Ag3AuBr4 (P-43m)

Ag3AuBr4 was modelled from AgI (F-43m) by replacing 25% of the Ag by Na in an ordered pattern, then replacing I by Br, then replacing Na by Au.

Structure relaxed by PBE in the program VASP. Also run on that structure: the hybrid HSE06@PBE (GPAW) and r2SCAN (GPAW). Relaxed separately: the machine-learned potential PET-MAD-S 1.6+D3(BJ).

Computing times, on virtual CPUs of a shared server
Method | k-points | One run
PBE (VASP) | 4×4×4 | not given
r2SCAN (GPAW) | 4×4×4 | 2.9 min on 2 CPUs
HSE06@PBE (GPAW) | 2×2×2 | 75 s on 2 CPUs
PET-MAD-S 1.6+D3(BJ) | n/a | under 1 s on 1 CPU
One run is the wall time to compute the 8-atom cell from scratch, at fixed geometry with those k-points, plus any analysis of its bands, orbitals and charges, which differs between methods.

A machine-learned potential finds that this structure, once disturbed, distorts and gains at least 50 meV per atom. The formation energy's elemental references include the Br2 molecule.

The crystal is cubic (P-43m). Its primitive cell in extended XYZ format, in Å:
8
Lattice="-4.4511 2.5698 3.6343 0 -5.1396 3.6343 4.4511 2.5698 3.6343" pbc="T T T"
Au 0 0 0
Ag 0 2.57 3.634
Ag 2.226 -1.285 3.634
Ag -2.226 -1.285 3.634
Br 0 0 2.709
Br 0 2.586 6.366
Br 2.24 -1.293 6.366
Br -2.24 -1.293 6.366

Ag has 4 Br at 2.73 Å; Au has 4 Br at 2.71 Å.

At 0 K, PET-MAD-S 1.6+D3(BJ) finds it unstable, with imaginary vibration at the zone centre (down to 35i cm⁻¹).

Property | Method and value
Band gap (eV) | PBE gives 0.60, HSE06@PBE gives 1.76, r2SCAN gives 0.98
Formation energy (eV/atom) | PBE gives −0.300, PET-MAD-S 1.6+D3(BJ) gives −0.362
Volume per atom (Å³) | PBE gives 31.18, PET-MAD-S 1.6+D3(BJ) gives 29.68
Harmonic-mean electron mass (m_e) | PBE gives 0.151
Harmonic-mean hole mass (m_e) | PBE gives 0.43

In PBE the gap is direct; the valence edge is mainly Br p, Ag d and Au d; the conduction edge is mainly Ag s, Au s and Br s. The tight-binding model GFN1-xTB disagrees on the harmonic-mean electron mass, giving 0.597 m_e.